Relaxed structures: W4S7Se

Biaxial strain was applied to W4S7Se in the (0001) plane. Positive strain is tensile. The atoms and the rest of the lattice relaxed, so that the only stress is the imposed one.

W4S7Se (P3m1), +0.8% biaxial strain in the (0001) plane, relaxed in PBE+D3(BJ):
{"group": "P3m1", "cell": {"a": 3.194, "c": 24.381}, "sites": [["S", "1a", 0, 0, 0.0616], ["S", "1a", 0, 0, 0.1896], ["S", "1a", 0, 0, 0.5572], ["S", "1c", "2/3", "1/3", 0.3096], ["S", "1c", "2/3", "1/3", 0.4376], ["S", "1c", "2/3", "1/3", 0.8137], ["S", "1c", "2/3", "1/3", 0.9417], ["Se", "1a", 0, 0, 0.6915], ["W", "1a", 0, 0, 0.3735], ["W", "1a", 0, 0, 0.8777], ["W", "1c", "2/3", "1/3", 0.1256], ["W", "1c", "2/3", "1/3", 0.6207]]}

W4S7Se (P3m1), +1.6% biaxial strain in the (0001) plane, relaxed in PBE+D3(BJ):
{"group": "P3m1", "cell": {"a": 3.22, "c": 24.318}, "sites": [["S", "1a", 0, 0, 0.0618], ["S", "1a", 0, 0, 0.1894], ["S", "1a", 0, 0, 0.5574], ["S", "1c", "2/3", "1/3", 0.3098], ["S", "1c", "2/3", "1/3", 0.4374], ["S", "1c", "2/3", "1/3", 0.8138], ["S", "1c", "2/3", "1/3", 0.9415], ["Se", "1a", 0, 0, 0.6913], ["W", "1a", 0, 0, 0.3736], ["W", "1a", 0, 0, 0.8777], ["W", "1c", "2/3", "1/3", 0.1256], ["W", "1c", "2/3", "1/3", 0.6207]]}

W4S7Se (P3m1), +2.4% biaxial strain in the (0001) plane, relaxed in PBE+D3(BJ):
{"group": "P3m1", "cell": {"a": 3.245, "c": 24.258}, "sites": [["S", "1a", 0, 0, 0.062], ["S", "1a", 0, 0, 0.1892], ["S", "1a", 0, 0, 0.5577], ["S", "1c", "2/3", "1/3", 0.31], ["S", "1c", "2/3", "1/3", 0.4372], ["S", "1c", "2/3", "1/3", 0.814], ["S", "1c", "2/3", "1/3", 0.9413], ["Se", "1a", 0, 0, 0.6911], ["W", "1a", 0, 0, 0.3736], ["W", "1a", 0, 0, 0.8776], ["W", "1c", "2/3", "1/3", 0.1256], ["W", "1c", "2/3", "1/3", 0.6207]]}

W4S7Se (P3m1), +2.4% biaxial strain in the (0001) plane, other dimensions held, relaxed in PBE+D3(BJ):
{"group": "P3m1", "cell": {"a": 3.245, "c": 24.444}, "sites": [["S", "1a", 0, 0, 0.0624], ["S", "1a", 0, 0, 0.1888], ["S", "1a", 0, 0, 0.5581], ["S", "1c", "2/3", "1/3", 0.3104], ["S", "1c", "2/3", "1/3", 0.4368], ["S", "1c", "2/3", "1/3", 0.8144], ["S", "1c", "2/3", "1/3", 0.9408], ["Se", "1a", 0, 0, 0.6907], ["W", "1a", 0, 0, 0.3736], ["W", "1a", 0, 0, 0.8776], ["W", "1c", "2/3", "1/3", 0.1256], ["W", "1c", "2/3", "1/3", 0.6208]]}
